Crystal record: InGaS2Se (Cmc21)

The starting structure is a calculated one, made by putting other elements into a structure from the Materials Project or the Crystallography Open Database and relaxing it with the learned potential PET-OMat.

We optimised the atoms and lattice with plane-wave r2SCAN+D3(BJ) in our DFT code, keeping the symmetry. We then ran G0W0@r2SCAN (VASP) on the result. For comparison we relaxed it with rVV10 (our DFT code).

Computing times, on virtual CPUs of a shared AMD EPYC server
Method | k-points | One run
r2SCAN+D3(BJ) (our DFT code) | 6×4×6 | 1.7 min on 1 CPU
r2SCAN+D3(BJ) (VASP) | 6×4×6 | not given
rVV10 (our DFT code) | 6×4×6 | 71 s on 1 CPU
r2SCAN+rVV10 (our DFT code) | 6×4×6 | 65 s on 1 CPU
MVS (VASP) | 6×4×6 | not given
CAM-B3LYP (VASP) | 4×2×4 | not given
HSE06+D3(BJ) (our DFT code) | 4×3×4 | 90 s on 2 CPUs
G0W0@r2SCAN (VASP) | 4×2×4 | not given
evGW@r2SCAN (VASP) | 3×2×3 | not given
One run is the wall time to compute the 10-atom cell from scratch, at fixed geometry with those k-points, plus any analysis of its bands, orbitals and charges, which differs between methods. Semilocal runs correct the energies, forces and stresses of HSE06+D3(BJ) (our DFT code) for a coarse k-mesh, and a single run's time leaves them out.

The G0W0@r2SCAN gap is rough, as its basis and k-mesh aren't fully converged. The formation energy's elemental references include the S8 molecule.

data_InGaS2Se
_symmetry_space_group_name_H-M 'Cmc21'
_symmetry_Int_Tables_number 36
_cell_length_a 3.846
_cell_length_b 19.534
_cell_length_c 6.212
_cell_angle_alpha 90
_cell_angle_beta 90
_cell_angle_gamma 90
loop_
_atom_site_label
_atom_site_fract_x
_atom_site_fract_y
_atom_site_fract_z
S1 0 0.7206 0.2619
S2 0 0.3911 0.3065
Ga1 0 0.6174 0.4484
Se1 0 0.0612 0.2919
In1 0 0.169 0.0014

Band gap (eV): r2SCAN+D3(BJ) gives 1.96, G0W0@r2SCAN gives 2.59, rVV10 gives 0.94
Formation energy (eV/atom): r2SCAN+D3(BJ) gives −0.828, rVV10 gives −0.665
Volume per atom (Å³): r2SCAN+D3(BJ) gives 23.33, rVV10 gives 24.27
Bulk modulus (GPa): rVV10 gives 38

In r2SCAN+D3(BJ) the gap is indirect; the valence edge is mainly Se p and S p. evGW@r2SCAN tends to overestimate gaps. The self-consistent evGW@r2SCAN in the program VASP gives a band gap of 2.83 eV. CAM-B3LYP typically makes a semiconductor's gap 2.5 eV too wide. The hybrid CAM-B3LYP in the program VASP disagrees on the band gap, giving 5.53 eV.

At 0 K, r2SCAN+D3(BJ) finds no imaginary vibration at the zone centre.